Relaxed structures: Li4MoCrO8

A uniaxial stress strained Li4MoCrO8 along [010]. Positive strain is tensile. Indices refer to the conventional cell of the ordered crystal (Amm2). The atoms and the rest of the lattice relaxed, so that the only stress is the imposed one.

Li4MoCrO8 (Amm2), -0.8% uniaxial strain along [010], relaxed in PBEsol (VASP):
{"group": "Amm2", "cell": {"a": 6.299, "b": 5.76, "c": 8.571}, "sites": [["Cr", "2a", 0, 0, 0.1416], ["Li", "2a", 0, 0, 0.8351], ["Li", "2b", 0.5, 0, 0.1698], ["Li", "4c", 0.2491, 0, 0.5024], ["Mo", "2b", 0.5, 0, 0.8548], ["O", "4c", 0.2133, 0, 0.252], ["O", "4c", 0.2705, 0, 0.7379], ["O", "4d", 0, 0.2278, 0.0235], ["O", "4e", 0.5, 0.2425, 0.9836]]}

Li4MoCrO8 (Amm2), -1.6% uniaxial strain along [010], relaxed in PBEsol (VASP):
{"group": "Amm2", "cell": {"a": 6.297, "b": 5.713, "c": 8.602}, "sites": [["Cr", "2a", 0, 0, 0.1411], ["Li", "2a", 0, 0, 0.8357], ["Li", "2b", 0.5, 0, 0.1688], ["Li", "4c", 0.2487, 0, 0.5031], ["Mo", "2b", 0.5, 0, 0.8551], ["O", "4c", 0.2132, 0, 0.2511], ["O", "4c", 0.2706, 0, 0.7386], ["O", "4d", 0, 0.2296, 0.0232], ["O", "4e", 0.5, 0.244, 0.9838]]}

Li4MoCrO8 (Amm2), -2.4% uniaxial strain along [010], relaxed in PBEsol (VASP):
{"group": "Amm2", "cell": {"a": 6.295, "b": 5.667, "c": 8.639}, "sites": [["Cr", "2a", 0, 0, 0.1405], ["Li", "2a", 0, 0, 0.8363], ["Li", "2b", 0.5, 0, 0.1676], ["Li", "4c", 0.2484, 0, 0.5039], ["Mo", "2b", 0.5, 0, 0.8555], ["O", "4c", 0.2131, 0, 0.25], ["O", "4c", 0.2707, 0, 0.7394], ["O", "4d", 0, 0.2313, 0.0228], ["O", "4e", 0.5, 0.2454, 0.984]]}

Li4MoCrO8 (Amm2), -2.4% uniaxial strain along [010], other dimensions held, relaxed in PBEsol (VASP):
{"group": "Amm2", "cell": {"a": 6.298, "b": 5.667, "c": 8.543}, "sites": [["Cr", "2a", 0, 0, 0.1412], ["Li", "2a", 0, 0, 0.8347], ["Li", "2b", 0.5, 0, 0.1698], ["Li", "4c", 0.2482, 0, 0.5025], ["Mo", "2b", 0.5, 0, 0.8551], ["O", "4c", 0.2132, 0, 0.2516], ["O", "4c", 0.2703, 0, 0.7383], ["O", "4d", 0, 0.2312, 0.0224], ["O", "4e", 0.5, 0.2455, 0.9848]]}
